Relaxed structures: Ba2SnTiO6

In Ba2SnTiO6, every Ba atom was replaced by Ca, Sr or Pb. Each began in the structure of Ba2SnTiO6, and the atoms and the lattice relaxed within its symmetry.

Pb2SnTiO6 (Pmm2), held on the lattice of Ba2SnTiO6, relaxed in PBE:
{"group": "Pmm2", "cell": {"a": 4.098, "b": 8.14, "c": 4.179}, "sites": [["O", "1a", 0, 0, 0.4528], ["O", "1b", 0, 0.5, 0.4497], ["O", "1c", 0.5, 0, 0.9535], ["O", "1d", 0.5, 0.5, 0.9924], ["O", "2h", 0.5, 0.2408, 0.4529], ["Pb", "2g", 0, 0.2434, 0.082], ["Sn", "1d", 0.5, 0.5, 0.5081], ["Ti", "1c", 0.5, 0, 0.5334]]}
